Orthorhombic LiMnZrF7 from first principles

The starting structure is that of TlCdZrF7 (Cmcm), with Cd replaced by Mn, and Tl replaced by Li.

VASP relaxed the atoms and the lattice in PBE+U, with PBE PAW potentials (Li_sv, F, Mn_pv, Zr_sv), a 520 eV cutoff, Gaussian smearing of 0.05 eV, U = 3.9 eV on Mn d and 4×4×3 k-points along the computed cell's own vectors. r2SCAN was run once at that geometry, with no U, from the same starting spins. The spins are collinear and spin–orbit coupling is left out, so no moment has an orbital part. An atom's moment is the part within a sphere round it, so the atoms' moments needn't add up to the cell's. In a test, such moments on V to Ni lay typically 0.2 to 0.4 μB from measured ordered moments. In a test, a search of spin orders like the one below ended with antiparallel spins for three in four known antiferromagnets, and with parallel ones for seven in eight ferromagnets.

Computing times, on virtual CPUs of a shared server
Method | k-points | Work | Runs | Total CPU time
PBE+U (VASP) | 4×4×3 | 1 cell of 20 atoms, relaxed | 3 | 49 min
r2SCAN (VASP) | 4×4×3 | 1 cell of 20 atoms, fixed geometry | 1 | 47 min
A total includes any relaxation, mostly from another method's geometry, and further runs for band edges, spin states, other properties or references, whose cells and meshes can differ.

A machine-learned potential finds that the relaxed structure, once disturbed, distorts and gains about 126 meV per atom or more. The PBE+U formation energy is against the pure elements, each relaxed by the same method but with no U on Mn. It includes the fitted corrections of Wang et al. (2021) that the Materials Project uses: −0.462 eV for each F and −1.668 eV for each Mn. In a test on known compounds, such values lay typically 0.05 eV per atom from measured enthalpies, and over 0.18 in one case of ten. It doesn't show whether the crystal is stable against other compounds.

Property | Method and value
Net spin moment of the 20-atom cell | PBE+U gives 10.00 μB, r2SCAN gives 10.00 μB
Formation energy | PBE+U gives −3.477 eV/atom
Volume | PBE+U gives 14.79 Å³ per atom

In PBE+U the state given has parallel spins, and a gap at the computed k-points. Its spins started with sizes of 5 μB on Mn. The crystal was first relaxed from a start with parallel spins, and one other pattern of signs was then tried at that geometry. The first state is the one given. The other had antiparallel spins that cancel, and lay within 1 meV per atom of Mn of it, above or below. So small a difference leaves the true order open. The relaxation kept the symmetry of the atoms and their starting spins. Any distortions of under 0.02 Å were then averaged out.

The crystal is orthorhombic, Cmcm (No. 63), with a = 6.799 Å, b = 10.594 Å, c = 8.214 Å. These and the sites are of the conventional cell, and the computed one has 20 atoms.

Element | Site | Position | Spin moment in PBE+U (μB) | Spin moment in r2SCAN (μB)
Li | 4b | 0, 1/2, 0 | 0.00 | 0.00
F | 8f | 0, 0.2146, 0.0043 | 0.02 | 0.02
F | 8g | 0.2995, 0.1431, 1/4 | 0.02 | 0.02
F | 8g | 0.1790, 0.3633, 1/4 | 0.01 | 0.02
F | 4c | 0, 0.0078, 1/4 | 0.02 | 0.02
Mn | 4c | 0, 0.1911, 3/4 | 4.69 | 4.64
Zr | 4c | 0, 0.2000, 1/4 | 0.02 | 0.03